Relaxed structures: RuCoAl2

In RuCoAl2, every Ru atom was replaced by Ni or W. Each began in the structure of RuCoAl2, and the atoms and the lattice relaxed within its symmetry.

NiCoAl2 (P4/mmm), held on the lattice of RuCoAl2, spin-polarized, relaxed in PBEsol (VASP):
{"group": "P4/mmm", "cell": {"a": 2.914, "c": 5.793}, "sites": [["Al", "2g", 0, 0, 0.255], ["Co", "1d", 0.5, 0.5, 0.5], ["Ni", "1c", 0.5, 0.5, 0]]}
